Relaxed structures: K4ZnAsP

A uniaxial stress strained K4ZnAsP along [11-20]. Positive strain is tensile. The atoms and the rest of the lattice relaxed, so that the only stress is the imposed one.

K4ZnAsP (R3m), -1.5% uniaxial strain along [11-20], relaxed in r2SCAN (VASP):
{"group": "Cm", "cell": {"a": 9.891, "b": 5.599, "c": 9.444, "beta": 110.55}, "sites": [["As", "2a", 0.4149, 0.5, 0.7462], ["K", "2a", 0.1179, 0.5, 0.8516], ["K", "2a", 0.2057, 0, 0.6205], ["K", "2a", 0.2912, 0.5, 0.3716], ["K", "2a", 0.3838, 0, 0.1524], ["P", "2a", 0.0848, 0, 0.2528], ["Zn", "2a", 0.0017, 0, 0.0049]]}

K4ZnAsP (R3m), -1.5% uniaxial strain along [11-20], relaxed in PBEsol (VASP):
{"group": "Cm", "cell": {"a": 9.804, "b": 5.55, "c": 9.389, "beta": 110.55}, "sites": [["As", "2a", 0.4144, 0.5, 0.7444], ["K", "2a", 0.1174, 0.5, 0.85], ["K", "2a", 0.2058, 0, 0.6207], ["K", "2a", 0.2908, 0.5, 0.3707], ["K", "2a", 0.3844, 0, 0.154], ["P", "2a", 0.0854, 0, 0.2549], ["Zn", "2a", 0.0018, 0, 0.0052]]}

K4ZnAsP (R3m), +1.5% uniaxial strain along [11-20], relaxed in r2SCAN (VASP):
{"group": "Cm", "cell": {"a": 9.802, "b": 5.769, "c": 9.393, "beta": 110.27}, "sites": [["As", "2a", 0.0843, 0, 0.2546], ["K", "2a", 0.115, 0.5, 0.8453], ["K", "2a", 0.2106, 0, 0.6295], ["K", "2a", 0.2918, 0.5, 0.3783], ["K", "2a", 0.3843, 0, 0.1514], ["P", "2a", 0.4159, 0.5, 0.746], ["Zn", "2a", 0.498, 0.5, 0.9948]]}

K4ZnAsP (R3m), +1.5% uniaxial strain along [11-20], relaxed in PBEsol (VASP):
{"group": "Cm", "cell": {"a": 9.717, "b": 5.719, "c": 9.328, "beta": 110.13}, "sites": [["As", "2a", 0.0851, 0, 0.2564], ["K", "2a", 0.1144, 0.5, 0.8437], ["K", "2a", 0.2106, 0, 0.6303], ["K", "2a", 0.2917, 0.5, 0.3781], ["K", "2a", 0.3849, 0, 0.1529], ["P", "2a", 0.415, 0.5, 0.744], ["Zn", "2a", 0.4982, 0.5, 0.9946]]}

K4ZnAsP (R3m), +3% uniaxial strain along [11-20], relaxed in r2SCAN (VASP):
{"group": "Cm", "cell": {"a": 9.763, "b": 5.855, "c": 9.369, "beta": 110.13}, "sites": [["As", "2a", 0.0839, 0, 0.255], ["K", "2a", 0.1146, 0.5, 0.8442], ["K", "2a", 0.2112, 0, 0.6299], ["K", "2a", 0.2906, 0.5, 0.3778], ["K", "2a", 0.3853, 0, 0.1528], ["P", "2a", 0.4162, 0.5, 0.7455], ["Zn", "2a", 0.4983, 0.5, 0.9947]]}

K4ZnAsP (R3m), +3% uniaxial strain along [11-20], relaxed in PBEsol (VASP):
{"group": "Cm", "cell": {"a": 9.678, "b": 5.803, "c": 9.3, "beta": 109.92}, "sites": [["As", "2a", 0.0849, 0, 0.2568], ["K", "2a", 0.114, 0.5, 0.8425], ["K", "2a", 0.2111, 0, 0.6307], ["K", "2a", 0.2907, 0.5, 0.3776], ["K", "2a", 0.3858, 0, 0.1543], ["P", "2a", 0.4152, 0.5, 0.7435], ["Zn", "2a", 0.4984, 0.5, 0.9945]]}

K4ZnAsP (R3m), +3% uniaxial strain along [11-20], other dimensions held, relaxed in r2SCAN (VASP):
{"group": "Cm", "cell": {"a": 9.845, "b": 5.855, "c": 9.416, "beta": 110.4}, "sites": [["As", "2a", 0.0836, 0, 0.2545], ["K", "2a", 0.1151, 0.5, 0.8441], ["K", "2a", 0.2109, 0, 0.6298], ["K", "2a", 0.2911, 0.5, 0.3779], ["K", "2a", 0.3846, 0, 0.153], ["P", "2a", 0.4166, 0.5, 0.7461], ["Zn", "2a", 0.4982, 0.5, 0.9948]]}

K4ZnAsP (R3m), +3% uniaxial strain along [11-20], other dimensions held, relaxed in PBEsol (VASP):
{"group": "Cm", "cell": {"a": 9.759, "b": 5.803, "c": 9.359, "beta": 110.34}, "sites": [["As", "2a", 0.0841, 0, 0.2562], ["K", "2a", 0.1147, 0.5, 0.8424], ["K", "2a", 0.2109, 0, 0.6304], ["K", "2a", 0.2911, 0.5, 0.3778], ["K", "2a", 0.385, 0, 0.1547], ["P", "2a", 0.4159, 0.5, 0.744], ["Zn", "2a", 0.4984, 0.5, 0.9945]]}
